Relaxed structures: TiIn3

In TiIn3, every Ti atom was replaced by Li, Na or Mg. Each began in the structure of TiIn3, and the atoms and the lattice relaxed within its symmetry.

TiIn3 (I4/mmm), relaxed in WC (GPAW):
{"group": "I4/mmm", "cell": {"a": 4.153, "c": 9.503}, "sites": [["In", "2b", 0, 0, 0.5], ["In", "4d", 0, 0.5, 0.25], ["Ti", "2a", 0, 0, 0]]}

TiIn3 (I4/mmm), relaxed in r2SCAN+rVV10 (VASP):
{"group": "I4/mmm", "cell": {"a": 4.172, "c": 9.558}, "sites": [["In", "2b", 0, 0, 0.5], ["In", "4d", 0, 0.5, 0.25], ["Ti", "2a", 0, 0, 0]]}

TiIn3 (I4/mmm), relaxed in OFR2 (VASP):
{"group": "I4/mmm", "cell": {"a": 4.157, "c": 9.532}, "sites": [["In", "2b", 0, 0, 0.5], ["In", "4d", 0, 0.5, 0.25], ["Ti", "2a", 0, 0, 0]]}

TiIn3 (I4/mmm), relaxed in HISS (our DFT code):
{"group": "I4/mmm", "cell": {"a": 4.148, "c": 9.608}, "sites": [["In", "2b", 0, 0, 0.5], ["In", "4d", 0, 0.5, 0.25], ["Ti", "2a", 0, 0, 0]]}

TiIn3 (I4/mmm), relaxed in AM05 (SIESTA):
{"group": "I4/mmm", "cell": {"a": 4.177, "c": 9.483}, "sites": [["In", "2b", 0, 0, 0.5], ["In", "4d", 0, 0.5, 0.25], ["Ti", "2a", 0, 0, 0]]}

LiIn3 (I4/mmm), relaxed in r2SCAN (our DFT code):
{"group": "I4/mmm", "cell": {"a": 4.471, "c": 9.202}, "sites": [["In", "2b", 0, 0, 0.5], ["In", "4d", 0, 0.5, 0.25], ["Li", "2a", 0, 0, 0]]}

LiIn3 (I4/mmm), relaxed in PBEsol (our DFT code):
{"group": "I4/mmm", "cell": {"a": 4.434, "c": 9.143}, "sites": [["In", "2b", 0, 0, 0.5], ["In", "4d", 0, 0.5, 0.25], ["Li", "2a", 0, 0, 0]]}

LiIn3 (I4/mmm), relaxed in WC (GPAW):
{"group": "I4/mmm", "cell": {"a": 4.433, "c": 9.143}, "sites": [["In", "2b", 0, 0, 0.5], ["In", "4d", 0, 0.5, 0.25], ["Li", "2a", 0, 0, 0]]}

LiIn3 (I4/mmm), relaxed in r2SCAN+rVV10 (VASP):
{"group": "I4/mmm", "cell": {"a": 4.443, "c": 9.141}, "sites": [["In", "2b", 0, 0, 0.5], ["In", "4d", 0, 0.5, 0.25], ["Li", "2a", 0, 0, 0]]}

LiIn3 (I4/mmm), relaxed in OFR2 (VASP):
{"group": "I4/mmm", "cell": {"a": 4.425, "c": 9.136}, "sites": [["In", "2b", 0, 0, 0.5], ["In", "4d", 0, 0.5, 0.25], ["Li", "2a", 0, 0, 0]]}

LiIn3 (I4/mmm), relaxed in HSE06 (our DFT code):
{"group": "I4/mmm", "cell": {"a": 4.414, "c": 9.584}, "sites": [["In", "2b", 0, 0, 0.5], ["In", "4d", 0, 0.5, 0.25], ["Li", "2a", 0, 0, 0]]}

LiIn3 (I4/mmm), relaxed in HISS (our DFT code):
{"group": "I4/mmm", "cell": {"a": 4.4, "c": 9.527}, "sites": [["In", "2b", 0, 0, 0.5], ["In", "4d", 0, 0.5, 0.25], ["Li", "2a", 0, 0, 0]]}

LiIn3 (I4/mmm), relaxed in AM05 (SIESTA):
{"group": "I4/mmm", "cell": {"a": 4.45, "c": 9.154}, "sites": [["In", "2b", 0, 0, 0.5], ["In", "4d", 0, 0.5, 0.25], ["Li", "2a", 0, 0, 0]]}

NaIn3 (I4/mmm), relaxed in r2SCAN (our DFT code):
{"group": "I4/mmm", "cell": {"a": 4.62, "c": 9.452}, "sites": [["In", "2b", 0, 0, 0.5], ["In", "4d", 0, 0.5, 0.25], ["Na", "2a", 0, 0, 0]]}

NaIn3 (I4/mmm), relaxed in PBEsol (our DFT code):
{"group": "I4/mmm", "cell": {"a": 4.594, "c": 9.385}, "sites": [["In", "2b", 0, 0, 0.5], ["In", "4d", 0, 0.5, 0.25], ["Na", "2a", 0, 0, 0]]}

NaIn3 (I4/mmm), relaxed in WC (GPAW):
{"group": "I4/mmm", "cell": {"a": 4.589, "c": 9.386}, "sites": [["In", "2b", 0, 0, 0.5], ["In", "4d", 0, 0.5, 0.25], ["Na", "2a", 0, 0, 0]]}

NaIn3 (I4/mmm), relaxed in r2SCAN+rVV10 (VASP):
{"group": "I4/mmm", "cell": {"a": 4.589, "c": 9.386}, "sites": [["In", "2b", 0, 0, 0.5], ["In", "4d", 0, 0.5, 0.25], ["Na", "2a", 0, 0, 0]]}

NaIn3 (I4/mmm), relaxed in OFR2 (VASP):
{"group": "I4/mmm", "cell": {"a": 4.569, "c": 9.358}, "sites": [["In", "2b", 0, 0, 0.5], ["In", "4d", 0, 0.5, 0.25], ["Na", "2a", 0, 0, 0]]}

NaIn3 (I4/mmm), relaxed in HSE06 (our DFT code):
{"group": "I4/mmm", "cell": {"a": 4.702, "c": 9.364}, "sites": [["In", "2b", 0, 0, 0.5], ["In", "4d", 0, 0.5, 0.25], ["Na", "2a", 0, 0, 0]]}

NaIn3 (I4/mmm), relaxed in AM05 (SIESTA):
{"group": "I4/mmm", "cell": {"a": 4.615, "c": 9.431}, "sites": [["In", "2b", 0, 0, 0.5], ["In", "4d", 0, 0.5, 0.25], ["Na", "2a", 0, 0, 0]]}

MgIn3 (I4/mmm), relaxed in r2SCAN (our DFT code):
{"group": "I4/mmm", "cell": {"a": 4.533, "c": 9.464}, "sites": [["In", "2b", 0, 0, 0.5], ["In", "4d", 0, 0.5, 0.25], ["Mg", "2a", 0, 0, 0]]}

MgIn3 (I4/mmm), relaxed in PBEsol (our DFT code):
{"group": "I4/mmm", "cell": {"a": 4.577, "c": 9.159}, "sites": [["In", "2b", 0, 0, 0.5], ["In", "4d", 0, 0.5, 0.25], ["Mg", "2a", 0, 0, 0]]}

MgIn3 (I4/mmm), relaxed in WC (GPAW):
{"group": "I4/mmm", "cell": {"a": 4.51, "c": 9.381}, "sites": [["In", "2b", 0, 0, 0.5], ["In", "4d", 0, 0.5, 0.25], ["Mg", "2a", 0, 0, 0]]}

MgIn3 (I4/mmm), relaxed in r2SCAN+rVV10 (VASP):
{"group": "I4/mmm", "cell": {"a": 4.508, "c": 9.409}, "sites": [["In", "2b", 0, 0, 0.5], ["In", "4d", 0, 0.5, 0.25], ["Mg", "2a", 0, 0, 0]]}

MgIn3 (I4/mmm), relaxed in OFR2 (VASP):
{"group": "I4/mmm", "cell": {"a": 4.496, "c": 9.371}, "sites": [["In", "2b", 0, 0, 0.5], ["In", "4d", 0, 0.5, 0.25], ["Mg", "2a", 0, 0, 0]]}

MgIn3 (I4/mmm), relaxed in HSE06 (our DFT code):
{"group": "I4/mmm", "cell": {"a": 4.584, "c": 9.414}, "sites": [["In", "2b", 0, 0, 0.5], ["In", "4d", 0, 0.5, 0.25], ["Mg", "2a", 0, 0, 0]]}

MgIn3 (I4/mmm), relaxed in HISS (our DFT code):
{"group": "I4/mmm", "cell": {"a": 4.563, "c": 9.377}, "sites": [["In", "2b", 0, 0, 0.5], ["In", "4d", 0, 0.5, 0.25], ["Mg", "2a", 0, 0, 0]]}

MgIn3 (I4/mmm), relaxed in AM05 (SIESTA):
{"group": "I4/mmm", "cell": {"a": 4.563, "c": 9.292}, "sites": [["In", "2b", 0, 0, 0.5], ["In", "4d", 0, 0.5, 0.25], ["Mg", "2a", 0, 0, 0]]}

MgIn3 (I4/mmm), held on the lattice of TiIn3, relaxed in r2SCAN (our DFT code):
{"group": "I4/mmm", "cell": {"a": 4.185, "c": 9.597}, "sites": [["In", "2b", 0, 0, 0.5], ["In", "4d", 0, 0.5, 0.25], ["Mg", "2a", 0, 0, 0]]}

MgIn3 (I4/mmm), held on the lattice of TiIn3, relaxed in PBEsol (our DFT code):
{"group": "I4/mmm", "cell": {"a": 4.156, "c": 9.502}, "sites": [["In", "2b", 0, 0, 0.5], ["In", "4d", 0, 0.5, 0.25], ["Mg", "2a", 0, 0, 0]]}

MgIn3 (I4/mmm), held on the lattice of TiIn3, relaxed in WC (GPAW):
{"group": "I4/mmm", "cell": {"a": 4.153, "c": 9.503}, "sites": [["In", "2b", 0, 0, 0.5], ["In", "4d", 0, 0.5, 0.25], ["Mg", "2a", 0, 0, 0]]}

MgIn3 (I4/mmm), held on the lattice of TiIn3, relaxed in r2SCAN+rVV10 (VASP):
{"group": "I4/mmm", "cell": {"a": 4.172, "c": 9.558}, "sites": [["In", "2b", 0, 0, 0.5], ["In", "4d", 0, 0.5, 0.25], ["Mg", "2a", 0, 0, 0]]}

MgIn3 (I4/mmm), held on the lattice of TiIn3, relaxed in OFR2 (VASP):
{"group": "I4/mmm", "cell": {"a": 4.157, "c": 9.532}, "sites": [["In", "2b", 0, 0, 0.5], ["In", "4d", 0, 0.5, 0.25], ["Mg", "2a", 0, 0, 0]]}

MgIn3 (I4/mmm), held on the lattice of TiIn3, relaxed in HSE06 (our DFT code):
{"group": "I4/mmm", "cell": {"a": 4.17, "c": 9.638}, "sites": [["In", "2b", 0, 0, 0.5], ["In", "4d", 0, 0.5, 0.25], ["Mg", "2a", 0, 0, 0]]}

MgIn3 (I4/mmm), held on the lattice of TiIn3, relaxed in HISS (our DFT code):
{"group": "I4/mmm", "cell": {"a": 4.148, "c": 9.606}, "sites": [["In", "2b", 0, 0, 0.5], ["In", "4d", 0, 0.5, 0.25], ["Mg", "2a", 0, 0, 0]]}

MgIn3 (I4/mmm), held on the lattice of TiIn3, relaxed in AM05 (SIESTA):
{"group": "I4/mmm", "cell": {"a": 4.177, "c": 9.483}, "sites": [["In", "2b", 0, 0, 0.5], ["In", "4d", 0, 0.5, 0.25], ["Mg", "2a", 0, 0, 0]]}
